Relaxed structures: ZrPtS4

In ZrPtS4, every Zr atom was replaced by Ti, Mo, Sn or Hf. Each began in the structure of ZrPtS4, and the atoms and the lattice relaxed within its symmetry.

ZrPtS4 (P2/m), unstable to distortion according to a learned potential, relaxed in rev-vdW-DF2 (VASP):
{"group": "P2/m", "cell": {"a": 5.745, "b": 3.623, "c": 5.868, "beta": 92.64}, "sites": [["Pt", "1a", 0, 0, 0], ["S", "2m", 0.2638, 0, 0.6826], ["S", "2n", 0.2458, 0.5, 0.1475], ["Zr", "1f", 0, 0.5, 0.5]]}

TiPtS4 (P2/m), unstable to distortion according to a learned potential, relaxed in rev-vdW-DF2 (VASP):
{"group": "P2/m", "cell": {"a": 5.593, "b": 3.492, "c": 5.806, "beta": 91.64}, "sites": [["Pt", "1a", 0, 0, 0], ["S", "2m", 0.2557, 0, 0.6688], ["S", "2n", 0.2471, 0.5, 0.1634], ["Ti", "1f", 0, 0.5, 0.5]]}

SnPtS4 (P2/m), relaxed in rev-vdW-DF2 (VASP):
{"group": "P2/m", "cell": {"a": 5.424, "b": 3.642, "c": 6.278, "beta": 90.84}, "sites": [["Pt", "1a", 0, 0, 0], ["S", "2m", 0.2608, 0, 0.3148], ["S", "2n", 0.2378, 0.5, 0.8564], ["Sn", "1f", 0, 0.5, 0.5]]}

TiPtS4 (P2/m), held on the lattice of ZrPtS4, relaxed in rev-vdW-DF2 (VASP):
{"group": "P2/m", "cell": {"a": 5.744, "b": 3.624, "c": 5.867, "beta": 92.67}, "sites": [["Pt", "1a", 0, 0, 0], ["S", "2m", 0.2439, 0, 0.6718], ["S", "2n", 0.2337, 0.5, 0.1635], ["Ti", "1f", 0, 0.5, 0.5]]}
